Relaxed structures: SnO2

One point defect at a time was put into SnO2: O vacancy; O interstitial. The perfect cell has 24 atoms. Its lattice was held, and the atoms relaxed.

A neutral O vacancy in SnO2 (P42/mnm), 24-atom cell, relaxed in PBE:
{"group": "Imm2", "cell": {"a": 6.827, "b": 12.952, "c": 6.827}, "sites": [["O", "2a", 0, 0, 0.3024], ["O", "2b", 0, 0.5, 0.3056], ["O", "2b", 0, 0.5, 0.6917], ["O", "4d", 0, 0.2461, 0.3094], ["O", "4d", 0, 0.2527, 0.6958], ["O", "8e", 0.1928, 0.3758, 0.0059], ["O", "8e", 0.1934, 0.1248, 0.9891], ["Sn", "2a", 0, 0, 0.0006], ["Sn", "2b", 0, 0.5, 0.998], ["Sn", "4d", 0, 0.1222, 0.5092], ["Sn", "4d", 0, 0.2502, 0.0027], ["Sn", "4d", 0, 0.3745, 0.4969]]}

A neutral O interstitial in SnO2 (P42/mnm), 24-atom cell, relaxed in PBE:
25
Lattice="-4.8275 4.8275 0 -4.8275 -4.8275 0 4.8275 0 6.4762" pbc="T T T"
Sn -4.823 -4.801 0
O -3.328 -3.307 0.003
O -5.386 1.452 1.125
Sn -2.451 -2.311 1.591
O -3.91 -0.852 1.591
O -0.902 0.966 1.591
Sn -2.379 2.444 1.591
O -3.855 3.92 1.59
O -6.215 0.622 2.056
O -3.454 -3.162 3.247
O -1.454 -1.436 3.178
Sn 0.038 0.06 3.181
O -3.327 1.46 3.197
Sn -4.739 -0.078 3.315
O -1.394 3.245 3.26
O 0.989 -0.946 4.732
O -0.83 -3.847 4.848
Sn -2.305 -2.386 4.823
O -0.917 0.894 4.809
Sn -2.377 2.37 4.834
O -3.815 -0.923 4.925
Sn 0.143 -0.024 6.342
O 3.228 -1.31 6.41
O 1.646 1.46 6.397
O -1.393 -1.437 6.46
